Relaxed structures from a DFT study of Ge on Nb's site in LiNbO3 (R3c)

They can include metastable forms and reference structures, such as a clean host or a free molecule. Learned potentials proposed many of the starting structures, and made any amorphous part.

A periodic cell (GeLi38Nb37O114, charge +2, atomic moments summing to 0.9 μB), relaxed in r2SCAN:
190
Lattice="7.7065 10.3818 4.6279 12.8441 -1.4831 -4.6279 -5.1376 11.8649 -4.6279" pbc="T T T"
O 8.466 8.864 -7.673
O 6.03 10.422 -7.732
O 8.471 11.515 -7.645
Li 10.346 8.8 -7.055
Li 7.744 13.344 -7.003
Li 5.048 8.84 -6.926
Ge 7.494 10.055 -6.788
Nb 10.277 5.946 -6.235
Nb 2.546 10.392 -6.24
Nb 10.264 14.844 -6.224
O 6.672 9.025 -5.526
O 12.148 3.042 -5.353
O 4.452 7.472 -5.389
O 9.588 7.575 -5.399
O 11.717 9.091 -5.365
O 4.218 10.24 -5.369
O 4.127 13.447 -5.352
O 11.948 14.644 -5.365
O 11.847 17.906 -5.352
O 9.288 4.604 -5.348
O 6.826 5.754 -5.346
O 11.934 5.79 -5.333
O 1.567 9.031 -5.347
O -0.902 10.222 -5.343
O 8.339 10.912 -5.272
O 1.853 11.929 -5.348
O 12.128 11.939 -5.345
O 9.259 13.498 -5.311
O 6.813 14.54 -5.348
O 9.578 16.383 -5.35
O 7.282 11.749 -5.175
Li 7.694 7.492 -4.707
Li 10.268 3.016 -4.63
Li 2.601 7.439 -4.602
Li 12.901 7.416 -4.646
Li -0.039 11.874 -4.614
Li 7.696 16.344 -4.622
Li 12.813 16.3 -4.63
Li 4.997 11.851 -4.518
Li 10.297 12.005 -4.488
Nb 10.209 0.047 -3.977
Nb 5.204 8.925 -4.003
Nb 15.372 17.673 -4.004
Nb 7.7 4.46 -3.9
Nb 12.855 4.457 -3.917
Nb 10.337 8.756 -3.853
Nb 0.019 8.909 -3.913
Nb -2.657 13.297 -3.895
Nb 2.527 13.339 -3.932
Nb 12.852 13.361 -3.918
Nb 10.283 17.785 -3.891
Nb 7.752 13.49 -3.817
O 8.571 -0.16 -3.061
O 6.182 7.559 -3.106
O -1.671 8.695 -3.055
O 3.528 8.705 -3.079
O 8.598 8.744 -3.101
O 13.703 8.695 -3.069
O 10.87 10.444 -3.13
O 5.83 10.48 -3.093
O 6.036 13.182 -3.07
O 3.247 14.883 -3.052
O 0.995 16.428 -3.057
O 3.467 17.613 -3.05
O 13.74 17.611 -3.065
O 5.794 1.538 -3.037
O 10.987 1.474 -3.01
O 3.555 3.079 -3.021
O 8.725 3.076 -3.049
O 13.835 3.086 -3.039
O 11.189 4.237 -3.022
O 6.041 4.266 -3.023
O 3.273 5.983 -3.027
O 8.424 5.975 -3.029
O 13.535 5.99 -3.025
O 11.256 7.442 -2.982
O 1.009 7.55 -3.044
O 16.088 10.432 -3.047
O 0.655 10.453 -3.011
O -1.644 11.964 -3.018
O 3.545 11.998 -3.048
O 13.837 11.984 -3.04
O 8.699 12.069 -2.977
O 0.851 13.172 -3.033
O 11.183 13.174 -3.035
O 16.31 13.168 -3.045
O -1.981 14.83 -3.004
O 13.543 14.895 -3.046
O 8.479 14.982 -2.987
O 6.156 16.434 -3.044
O 11.281 16.423 -3.036
O 16.401 16.412 -3.049
O 8.607 17.65 -3.015
O 10.945 19.341 -3.031
Li 7.676 1.502 -2.31
Li 15.427 5.914 -2.304
Li 0.011 5.953 -2.297
Li 5.16 5.95 -2.32
Li 2.585 10.365 -2.325
Li 7.72 10.399 -2.339
Li 12.816 10.372 -2.333
Li -0.046 14.846 -2.318
Li 5.147 14.839 -2.306
Li 15.422 14.817 -2.278
Li 7.705 19.299 -2.304
Li 10.274 5.859 -2.24
Li 10.326 14.842 -2.247
Nb 5.098 2.943 -1.584
Nb 10.258 2.935 -1.61
Nb -0.025 2.986 -1.614
Nb 2.604 7.428 -1.626
Nb 7.71 7.418 -1.627
Nb 12.901 7.403 -1.562
Nb 17.968 7.402 -1.608
Nb -0.012 11.901 -1.599
Nb 5.143 11.867 -1.605
Nb 10.267 11.861 -1.588
Nb 15.38 11.859 -1.619
Nb 2.584 16.259 -1.646
Nb 12.855 16.303 -1.592
Nb 7.717 16.365 -1.557
Nb 5.143 20.744 -1.614
O 1.87 0.054 -0.758
O 1.91 8.98 -0.761
O 7.028 8.963 -0.756
O 19.517 10.508 -0.766
O 11.969 11.667 -0.761
O 1.867 17.83 -0.751
O 4.097 1.61 -0.677
O 1.614 2.763 -0.676
O 6.8 2.777 -0.731
O 4.443 4.497 -0.718
O 9.625 4.478 -0.718
O 11.875 6.049 -0.711
O 1.576 6.086 -0.729
O 6.711 6.067 -0.747
O 4.263 7.24 -0.729
O 9.385 7.224 -0.737
O 14.56 7.252 -0.707
O 12.157 8.95 -0.749
O 17.282 8.948 -0.745
O 4.139 10.521 -0.728
O 9.293 10.487 -0.731
O 14.429 10.495 -0.728
O 1.628 11.691 -0.702
O 6.816 11.692 -0.738
O 17.087 11.701 -0.717
O 4.469 13.421 -0.746
O 9.61 13.406 -0.702
O 14.742 13.403 -0.725
O 1.58 14.937 -0.735
O 11.857 14.948 -0.717
O 6.727 14.976 -0.722
O 4.244 16.145 -0.735
O 9.386 16.165 -0.679
O 7.002 17.897 -0.722
O 4.146 19.387 -0.738
O 1.673 20.57 -0.742
Li 2.549 4.439 0.015
Li 7.703 4.454 -0.02
Li 5.147 8.899 -0.004
Li 10.273 8.885 0.009
Li 15.416 8.896 0.027
Li 2.583 13.34 0.014
Li 12.851 13.339 0.019
Li 7.705 13.354 0.014
Li 5.15 17.808 0.021
Nb 5.135 5.927 0.702
Nb 10.285 5.929 0.716
Nb 2.564 10.369 0.712
Nb 7.704 10.374 0.698
Nb 12.828 10.382 0.703
Nb 5.134 14.845 0.708
Nb 10.279 14.833 0.729
O 3.461 5.729 1.591
O 5.813 7.464 1.584
O 10.964 7.478 1.584
O 3.549 9.007 1.581
O 8.691 9.015 1.581
O 13.828 9.019 1.576
O 6.03 10.186 1.577
O 11.158 10.196 1.574
O 8.372 11.913 1.594
O 6.124 13.474 1.569
O 8.601 14.653 1.605
O 5.814 16.383 1.612
Li 7.699 7.412 2.258
Li 10.25 11.837 2.344
Li 5.152 11.854 2.286
Li 7.682 10.395 4.281

A periodic cell (GeLi38Nb37O114, charge -3), relaxed in r2SCAN:
190
Lattice="7.7065 10.3818 4.6279 12.8441 -1.4831 -4.6279 -5.1376 11.8649 -4.6279" pbc="T T T"
Li 7.7 10.383 -9.094
O 8.424 8.932 -7.697
O 6.092 10.489 -7.698
O 8.606 11.732 -7.693
Li 5.21 8.913 -6.911
Li 10.225 8.96 -6.907
Li 7.676 13.274 -6.91
Nb 10.266 5.938 -6.241
Nb 2.576 10.39 -6.242
Ge 7.707 10.384 -6.197
Nb 10.277 14.823 -6.241
O 12.158 3.026 -5.373
O 9.279 4.562 -5.368
O 6.799 5.756 -5.364
O 11.946 5.755 -5.372
O 4.41 7.461 -5.355
O 1.576 9.025 -5.374
O 11.885 8.99 -5.355
O -0.891 10.21 -5.374
O 1.876 11.932 -5.367
O 12.17 11.915 -5.364
O 4.152 13.483 -5.366
O 6.822 14.7 -5.351
O 11.962 14.659 -5.368
O 9.594 16.371 -5.374
O 11.852 17.919 -5.373
O 9.577 7.444 -5.333
O 6.668 8.99 -5.335
O 4.224 10.236 -5.333
O 9.432 10.18 -5.335
O 7.015 11.977 -5.33
O 9.318 13.474 -5.332
Li 10.28 2.966 -4.61
Li 2.574 7.436 -4.605
Li 7.676 7.44 -4.643
Li 12.826 7.414 -4.605
Li 10.272 11.829 -4.641
Li -0.006 11.866 -4.609
Li 5.168 11.882 -4.644
Li 7.718 16.303 -4.605
Li 12.845 16.322 -4.611
Nb 5.23 8.929 -3.968
Nb 10.206 8.967 -3.967
Nb 7.683 13.255 -3.968
Nb 10.28 -0.012 -3.905
Nb 7.706 4.455 -3.928
Nb 12.875 4.456 -3.946
Nb -0.013 8.873 -3.947
Nb 2.571 13.346 -3.928
Nb 12.839 13.346 -3.927
Nb -2.584 13.353 -3.904
Nb 10.254 17.822 -3.946
Nb 15.419 17.812 -3.903
O 5.834 1.546 -3.051
O 3.57 3.083 -3.057
O 8.691 3.095 -3.057
O 13.844 3.083 -3.05
O 6.027 4.279 -3.056
O 11.183 4.285 -3.066
O 13.542 5.992 -3.058
O 0.987 7.526 -3.06
O 11.301 7.561 -3.056
O -1.686 8.719 -3.051
O 3.464 8.682 -3.057
O 0.686 10.421 -3.065
O 16.099 10.453 -3.055
O 13.834 11.982 -3.055
O 0.9 13.176 -3.057
O 16.296 13.182 -3.051
O -1.86 14.907 -3.052
O 3.258 14.89 -3.054
O 8.355 14.907 -3.054
O 13.525 14.882 -3.057
O 0.989 16.425 -3.052
O 11.248 16.445 -3.068
O 16.404 16.411 -3.05
O 3.45 17.621 -3.059
O 8.588 17.633 -3.06
O 8.575 -0.163 -3.049
O 10.963 1.569 -3.034
O 3.258 5.964 -3.034
O 8.391 5.992 -3.043
O 6.125 7.526 -3.005
O 8.57 8.73 -3.021
O 13.757 8.741 -3.036
O 10.973 10.444 -3.007
O 5.842 10.463 -3.021
O -1.558 11.972 -3.031
O 3.561 11.987 -3.046
O 8.707 11.958 -3.022
O 6.021 13.183 -3.003
O 11.166 13.173 -3.043
O 6.102 16.446 -3.036
O 13.709 17.613 -3.034
O 10.958 19.347 -3.049
Li 7.715 1.496 -2.305
Li 0.014 5.933 -2.307
Li 5.141 5.933 -2.301
Li 15.409 5.95 -2.307
Li 10.286 5.956 -2.335
Li 2.583 10.364 -2.335
Li 7.707 10.383 -2.284
Li 12.845 10.388 -2.302
Li 0.004 14.821 -2.305
Li 5.134 14.831 -2.3
Li 10.251 14.832 -2.336
Li 15.399 14.836 -2.306
Li 7.697 19.272 -2.307
Nb 0.007 2.964 -1.604
Nb 5.137 2.963 -1.612
Nb 10.31 2.968 -1.622
Nb 7.693 7.416 -1.608
Nb 12.788 7.426 -1.648
Nb 17.979 7.426 -1.606
Nb 2.603 7.463 -1.648
Nb -0.019 11.835 -1.623
Nb 5.144 11.88 -1.607
Nb 10.282 11.856 -1.608
Nb 15.418 11.868 -1.611
Nb 2.565 16.317 -1.612
Nb 7.727 16.263 -1.647
Nb 12.827 16.346 -1.621
Nb 5.13 20.76 -1.605
O 4.157 1.601 -0.753
O 9.59 4.519 -0.75
O 1.576 6.073 -0.753
O 14.505 7.232 -0.754
O 17.089 11.702 -0.752
O 1.877 17.849 -0.754
O 1.891 0.058 -0.73
O 1.686 2.808 -0.747
O 6.822 2.796 -0.742
O 4.458 4.512 -0.738
O 6.72 6.039 -0.724
O 11.851 6.048 -0.732
O 4.253 7.237 -0.725
O 9.383 7.25 -0.738
O 1.877 8.964 -0.733
O 7.02 8.958 -0.708
O 12.159 8.969 -0.725
O 17.279 8.959 -0.744
O 4.151 10.5 -0.739
O 9.285 10.5 -0.71
O 14.417 10.506 -0.737
O 19.557 10.507 -0.73
O 1.685 11.687 -0.746
O 6.816 11.693 -0.708
O 11.961 11.703 -0.723
O 4.436 13.411 -0.723
O 9.583 13.403 -0.738
O 14.72 13.411 -0.742
O 1.578 14.946 -0.74
O 6.704 14.946 -0.728
O 11.842 14.947 -0.749
O 4.246 16.136 -0.737
O 9.39 16.143 -0.734
O 7.036 17.845 -0.749
O 4.154 19.387 -0.746
O 1.673 20.585 -0.731
Li 7.716 4.444 0.001
Li 2.577 4.468 -0.006
Li 5.133 8.903 0.014
Li 10.277 8.897 0.014
Li 15.396 8.9 -0.006
Li 2.556 13.345 0.004
Li 7.709 13.354 0.014
Li 12.845 13.364 0.002
Li 5.145 17.786 -0.004
Nb 5.14 5.935 0.706
Nb 10.267 5.928 0.687
Nb 2.565 10.396 0.685
Nb 7.706 10.384 0.716
Nb 12.842 10.387 0.705
Nb 5.135 14.831 0.706
Nb 10.284 14.831 0.687
O 3.464 5.771 1.575
O 5.831 7.474 1.58
O 10.952 7.479 1.567
O 3.57 9.029 1.568
O 8.693 9.013 1.588
O 13.823 9.018 1.575
O 6.027 10.216 1.587
O 11.165 10.215 1.58
O 8.402 11.922 1.587
O 6.125 13.464 1.578
O 8.599 14.646 1.566
O 5.831 16.365 1.574
Li 7.706 7.407 2.337
Li 5.129 11.873 2.336
Li 10.286 11.875 2.336

A periodic cell (GeLi38Nb37O114, charge -2, atomic moments summing to 0.9 μB), relaxed in r2SCAN:
190
Lattice="7.7065 10.3818 4.6279 12.8441 -1.4831 -4.6279 -5.1376 11.8649 -4.6279" pbc="T T T"
Li 7.707 10.377 -9.173
O 8.32 8.988 -7.575
O 6.196 10.543 -7.577
O 8.605 11.601 -7.58
Li 5.206 8.908 -6.907
Li 10.231 8.941 -6.905
Li 7.695 13.277 -6.901
Ge 7.712 10.376 -6.282
Nb 10.27 5.931 -6.25
Nb 2.564 10.376 -6.246
Nb 10.278 14.83 -6.249
O 12.164 3.017 -5.368
O 9.286 4.549 -5.365
O 6.813 5.748 -5.374
O 11.948 5.743 -5.362
O 4.473 7.471 -5.383
O 1.579 9.009 -5.374
O 11.844 9.033 -5.384
O 6.713 9.094 -5.382
O -0.9 10.19 -5.36
O 4.226 10.221 -5.352
O 9.321 10.16 -5.38
O 1.875 11.921 -5.37
O 7.094 11.879 -5.382
O 12.162 11.92 -5.378
O 4.145 13.463 -5.374
O 6.795 14.629 -5.366
O 11.965 14.653 -5.372
O 9.588 16.37 -5.371
O 11.85 17.915 -5.373
O 9.585 7.444 -5.349
O 9.313 13.472 -5.348
Li 7.69 7.462 -4.692
Li 10.244 11.821 -4.69
Li 5.195 11.856 -4.695
Li 10.279 2.958 -4.618
Li 2.599 7.426 -4.624
Li 12.816 7.428 -4.626
Li -0.008 11.863 -4.625
Li 7.704 16.278 -4.625
Li 12.854 16.316 -4.623
Nb 12.869 4.452 -3.95
Nb 5.229 8.921 -3.983
Nb 10.213 8.961 -3.98
Nb 7.692 13.258 -3.993
Nb 10.31 -0.025 -3.888
Nb 7.709 4.454 -3.94
Nb -0.007 8.884 -3.949
Nb -2.601 13.328 -3.894
Nb 2.582 13.34 -3.938
Nb 12.84 13.34 -3.935
Nb 10.268 17.806 -3.946
Nb 15.428 17.833 -3.899
O 10.966 1.546 -3.062
O 8.694 3.079 -3.054
O 13.843 3.075 -3.054
O 6.029 4.264 -3.051
O 13.529 5.993 -3.056
O 1 7.531 -3.059
O 6.155 7.524 -3.071
O 11.268 7.578 -3.069
O 3.501 8.694 -3.074
O 13.742 8.73 -3.057
O 0.687 10.427 -3.058
O 10.96 10.463 -3.071
O -1.572 11.975 -3.059
O 13.84 11.98 -3.06
O 6.017 13.139 -3.052
O 0.892 13.167 -3.062
O 16.302 13.169 -3.054
O 3.257 14.883 -3.053
O 8.352 14.867 -3.067
O 13.532 14.881 -3.059
O 0.993 16.433 -3.052
O 6.111 16.432 -3.051
O 11.256 16.434 -3.059
O 3.456 17.622 -3.052
O 8.595 17.613 -3.063
O 13.73 17.601 -3.057
O 10.969 19.336 -3.054
O 8.611 -0.18 -3.048
O 5.826 1.537 -3.046
O 3.558 3.075 -3.047
O 11.186 4.268 -3.048
O 3.262 5.968 -3.05
O 8.402 5.976 -3.038
O -1.675 8.714 -3.044
O 8.593 8.723 -3.027
O 5.83 10.437 -3.023
O 16.108 10.433 -3.044
O 3.546 11.976 -3.038
O 8.703 11.968 -3.019
O 11.177 13.181 -3.041
O -1.888 14.876 -3.046
O 16.4 16.433 -3.034
Li 7.713 1.482 -2.313
Li 0.016 5.934 -2.307
Li 5.151 5.932 -2.322
Li 15.406 5.938 -2.308
Li 10.291 5.957 -2.341
Li 2.591 10.352 -2.34
Li 7.71 10.38 -2.301
Li 12.84 10.385 -2.32
Li 0.004 14.824 -2.315
Li 5.142 14.813 -2.321
Li 10.246 14.821 -2.342
Li 15.411 14.826 -2.31
Li 7.705 19.266 -2.309
Nb 2.599 7.443 -1.651
Nb 0 2.954 -1.614
Nb 5.135 2.957 -1.609
Nb 10.272 2.985 -1.632
Nb 7.706 7.407 -1.619
Nb 12.809 7.425 -1.646
Nb 17.994 7.422 -1.615
Nb 0.016 11.857 -1.629
Nb 5.137 11.874 -1.625
Nb 10.271 11.862 -1.628
Nb 15.432 11.857 -1.61
Nb 2.57 16.32 -1.608
Nb 7.723 16.269 -1.645
Nb 12.838 16.308 -1.629
Nb 5.124 20.769 -1.623
O 1.874 0.058 -0.717
O 4.139 1.607 -0.727
O 1.664 2.773 -0.701
O 6.816 2.79 -0.74
O 4.455 4.502 -0.733
O 9.582 4.513 -0.739
O 6.715 6.042 -0.738
O 1.593 6.069 -0.745
O 11.842 6.052 -0.746
O 4.261 7.241 -0.734
O 9.383 7.241 -0.736
O 14.5 7.235 -0.749
O 7.023 8.944 -0.723
O 1.888 8.959 -0.744
O 12.153 8.96 -0.733
O 17.319 8.95 -0.705
O 4.142 10.499 -0.735
O 9.29 10.494 -0.715
O 14.426 10.499 -0.736
O 19.567 10.489 -0.715
O 1.683 11.693 -0.735
O 6.798 11.68 -0.706
O 11.958 11.677 -0.73
O 17.098 11.678 -0.73
O 4.446 13.41 -0.735
O 9.588 13.4 -0.735
O 14.728 13.393 -0.736
O 1.584 14.945 -0.744
O 6.712 14.935 -0.734
O 11.854 14.94 -0.738
O 4.249 16.139 -0.735
O 9.393 16.126 -0.747
O 7.037 17.828 -0.747
O 1.895 17.853 -0.726
O 4.14 19.413 -0.692
O 1.675 20.586 -0.702
Li 2.575 4.449 -0.001
Li 7.704 4.442 0.007
Li 5.144 8.907 0.006
Li 10.273 8.896 0.011
Li 15.412 8.898 -0.002
Li 7.708 13.338 0.006
Li 12.85 13.341 0.004
Li 2.57 13.35 0.008
Li 5.142 17.792 0.003
Nb 5.139 5.935 0.698
Nb 10.273 5.93 0.696
Nb 2.579 10.378 0.689
Nb 7.721 10.381 0.689
Nb 12.839 10.385 0.693
Nb 5.142 14.825 0.698
Nb 10.28 14.82 0.692
O 3.465 5.761 1.569
O 5.834 7.464 1.589
O 10.953 7.47 1.584
O 3.562 9.02 1.589
O 8.696 9.003 1.6
O 13.835 9.016 1.568
O 6.038 10.193 1.606
O 11.172 10.208 1.596
O 8.4 11.919 1.592
O 6.122 13.458 1.592
O 8.601 14.642 1.582
O 5.829 16.361 1.57
Li 7.712 7.407 2.346
Li 5.141 11.854 2.336
Li 10.28 11.864 2.341

A periodic cell (GeLi16Nb15O48, charge +3), relaxed in HSE06:
80
Lattice="-5.1376 -8.8986 0 -10.2753 0 0 -5.1376 -2.9662 -9.2559" pbc="T T T"
Li -7.723 -7.434 -9.248
Li -10.264 -3.012 -9.247
Nb -12.897 -10.337 -8.585
Nb -15.393 -5.933 -8.564
Nb -10.252 -5.942 -8.574
Nb -17.981 -10.394 -8.546
O -14.5 -10.607 -7.665
O -14.372 -7.216 -7.652
O -11.878 -6.242 -7.667
O -6.851 -2.937 -7.71
O -9.395 -10.586 -7.603
O -12.166 -8.966 -7.594
O -17.371 -8.861 -7.648
O -9.214 -7.188 -7.642
O -6.709 -6.096 -7.637
O -14.694 -4.372 -7.625
O -9.725 -4.403 -7.65
O -11.909 -2.791 -7.614
Li -12.74 -4.56 -7.082
Li -15.406 -8.891 -6.974
Li -10.203 -8.785 -7.022
Li -7.879 -4.521 -7.044
Ge -5.296 -2.97 -6.969
Nb -12.834 -7.427 -6.233
Nb -7.641 -7.415 -6.235
Nb -10.295 -2.937 -6.222
O -11.172 -7.722 -5.354
O -8.226 -5.808 -5.376
O -16.052 -10.33 -5.342
O -13.816 -8.737 -5.349
O -8.683 -8.666 -5.32
O -16.303 -7.61 -5.345
O -13.411 -5.87 -5.337
O -11.384 -4.239 -5.344
O -5.713 -4.014 -5.331
O -8.67 -3.212 -5.335
O -5.574 -1.832 -5.327
Li -10.221 -5.939 -4.882
Li -15.338 -5.926 -4.593
O -5.05 -2.979 -4.626
Li -7.692 -1.533 -4.614
Li -7.6 -10.206 -4.471
Nb -15.365 -8.887 -3.937
Nb -10.196 -8.798 -3.865
Nb -7.824 -4.463 -3.863
Nb -12.729 -4.613 -3.818
O -11.844 -9.149 -3.073
O -6.688 -5.71 -3.075
O -12.263 -2.958 -3.111
O -6.703 -9.122 -2.995
O -14.767 -7.411 -2.975
O -9.578 -7.343 -2.953
O -9.402 -4.658 -2.974
O -4.15 -4.745 -3.044
O -7.138 -2.923 -3.045
O -9.269 -1.277 -2.985
O -4.064 -1.263 -3.047
O -11.81 -5.879 -2.917
Li -5.129 -2.981 -2.469
Li -7.612 -7.427 -2.36
Li -12.86 -7.518 -2.293
Li -10.303 -2.9 -2.336
Nb -5.136 -5.908 -1.592
Nb -7.655 -1.507 -1.61
Nb -2.596 -1.495 -1.591
Nb -10.268 -5.947 -1.496
Li -15.397 -8.909 -0.965
O -13.424 -8.832 -0.756
O -6.169 -7.242 -0.756
O -11.188 -1.741 -0.763
O -8.351 -8.878 -0.722
O -13.805 -6.156 -0.663
O -5.776 -4.402 -0.724
O -8.679 -2.768 -0.684
O -3.555 -2.823 -0.714
O -6.04 -1.7 -0.721
O -11.246 -7.253 -0.62
O -8.61 -6.105 -0.645
O -10.903 -4.424 -0.65
Li -7.674 -4.376 -0.014

A periodic cell (GeLi16Nb15O48, charge +2, net moment 1 μB), relaxed in HSE06:
80
Lattice="-5.1376 -8.8986 0 -10.2753 0 0 -5.1376 -2.9662 -9.2559" pbc="T T T"
Li -10.284 -2.977 -9.254
Li -18.003 -7.468 -9.245
Nb -15.417 -6.052 -8.598
Nb -10.238 -5.943 -8.554
Nb -18.072 -10.435 -8.525
Nb -12.869 -10.344 -8.544
O -9.454 -10.773 -7.671
O -14.489 -10.6 -7.657
O -14.385 -7.283 -7.664
O -9.252 -7.256 -7.664
O -11.888 -6.25 -7.676
O -6.737 -6.191 -7.678
O -6.767 -2.904 -7.711
O -11.891 -2.816 -7.663
O -12.155 -8.955 -7.558
O -17.433 -8.918 -7.635
O -14.66 -4.515 -7.624
O -9.699 -4.426 -7.63
Li -12.719 -4.578 -7.103
Li -10.214 -8.897 -7.048
Li -15.44 -8.904 -6.942
Li -7.808 -4.527 -6.935
Ge -5.339 -3.316 -6.775
Nb -12.818 -7.417 -6.205
Nb -7.706 -7.434 -6.217
Nb -10.324 -2.916 -6.234
O -6.2 -4.285 -5.512
O -8.35 -5.897 -5.385
O -13.438 -5.85 -5.351
O -11.44 -4.205 -5.361
O -16.078 -10.312 -5.349
O -13.837 -8.721 -5.343
O -8.728 -8.705 -5.295
O -11.198 -7.678 -5.289
O -16.343 -7.629 -5.346
O -8.73 -3.177 -5.332
O -4.494 -2.415 -5.272
O -10.633 -10.478 -5.17
Li -10.19 -5.847 -4.693
Li -5.15 -5.837 -4.738
Li -7.641 -10.23 -4.475
Li -7.872 -1.503 -4.537
Nb -7.651 -4.434 -3.985
Nb -15.388 -8.857 -3.91
Nb -10.197 -8.767 -3.796
Nb -12.739 -4.585 -3.822
O -6.653 -5.734 -3.086
O -9.289 -4.677 -3.059
O -4.179 -4.652 -3.091
O -12.256 -2.938 -3.09
O -7.052 -2.892 -3.091
O -11.859 -9.109 -3.047
O -6.732 -9.116 -3.003
O -14.744 -7.375 -3.009
O -11.791 -5.853 -2.96
O -9.252 -1.295 -3.046
O -4.101 -1.239 -2.962
O -9.507 -7.308 -2.921
Li -10.239 -2.956 -2.421
Li -5.098 -2.955 -2.373
Li -12.846 -7.485 -2.253
Li -7.58 -7.402 -2.328
Nb -5.136 -5.906 -1.627
Nb -7.67 -1.521 -1.615
Nb -2.556 -1.481 -1.56
Nb -10.202 -5.953 -1.541
O -13.438 -8.854 -0.771
O -6.164 -7.21 -0.753
O -8.323 -8.864 -0.686
O -11.232 -7.207 -0.663
O -13.801 -6.172 -0.694
O -10.907 -4.4 -0.732
O -5.755 -4.391 -0.75
O -8.674 -2.807 -0.725
O -3.545 -2.811 -0.697
O -11.173 -1.709 -0.722
O -6.057 -1.705 -0.71
O -8.588 -6.096 -0.615
Li -15.401 -8.872 -0.425
Li -7.64 -4.387 -0.017

A periodic cell (GeLi16Nb15O48, charge +1), relaxed in HSE06:
80
Lattice="-5.1376 -8.8986 0 -10.2753 0 0 -5.1376 -2.9662 -9.2559" pbc="T T T"
Li -10.182 -3.053 -9.251
Li -12.82 -7.369 -9.218
Li -7.725 -7.37 -9.223
Li -15.354 -3.045 -9.136
Nb -17.741 -10.337 -8.648
Nb -15.412 -5.972 -8.559
Nb -12.835 -10.338 -8.539
Nb -10.275 -5.949 -8.537
O -14.793 -4.498 -7.809
O -17.254 -8.864 -7.652
O -14.39 -7.285 -7.662
O -9.269 -7.256 -7.674
O -11.929 -6.176 -7.687
O -6.82 -6.187 -7.692
O -11.805 -2.795 -7.668
O -14.429 -10.628 -7.647
O -12.207 -8.877 -7.625
O -9.659 -4.428 -7.637
O -6.646 -2.815 -7.594
O -9.185 -10.598 -7.495
Li -13.008 -4.324 -7.065
Li -7.769 -4.553 -6.989
Li -15.352 -8.876 -6.872
Li -10.236 -8.885 -6.855
O -3.86 -2.54 -6.31
Nb -7.681 -7.399 -6.24
Nb -12.859 -7.344 -6.225
Nb -10.288 -2.975 -6.201
Ge -5.648 -2.828 -6.129
O -16.027 -10.321 -5.362
O -8.754 -8.683 -5.38
O -8.303 -5.874 -5.359
O -13.496 -5.765 -5.371
O -11.145 -10.234 -5.308
O -13.871 -8.65 -5.334
O -16.354 -7.615 -5.319
O -11.249 -7.566 -5.319
O -6.099 -4.262 -5.272
O -11.393 -4.211 -5.323
O -8.664 -3.197 -5.32
Li -7.702 -10.23 -4.711
Li -12.935 -10.292 -4.561
Li -10.13 -6.046 -4.641
Li -5.104 -5.852 -4.637
Nb -15.414 -8.877 -3.9
Nb -10.318 -8.934 -3.919
Nb -7.663 -4.452 -3.901
Nb -12.757 -4.612 -3.817
O -6.792 -9.127 -3.062
O -9.359 -4.722 -3.057
O -12.256 -2.97 -3.1
O -4.147 -1.348 -3.099
O -11.919 -9.113 -2.978
O -14.771 -7.371 -3.001
O -9.631 -7.403 -3.046
O -6.703 -5.771 -2.994
O -4.181 -4.682 -3.046
O -7.093 -2.945 -3.006
O -9.267 -1.291 -3.04
O -11.858 -5.901 -2.942
Li -7.702 -7.482 -2.384
Li -12.874 -7.53 -2.315
Li -5.116 -3.008 -2.287
Li -10.271 -2.933 -2.324
Nb -5.136 -5.971 -1.568
Nb -10.161 -5.927 -1.629
Nb -7.711 -1.5 -1.567
Nb -2.574 -1.506 -1.628
O -10.922 -4.5 -0.77
O -8.727 -2.848 -0.771
O -11.229 -1.788 -0.794
O -13.452 -8.871 -0.683
O -8.29 -8.883 -0.708
O -11.169 -7.311 -0.704
O -6.093 -7.276 -0.66
O -8.57 -6.159 -0.691
O -5.756 -4.437 -0.721
O -3.604 -2.796 -0.739
O -6.074 -1.724 -0.704
O -13.775 -6.192 -0.632
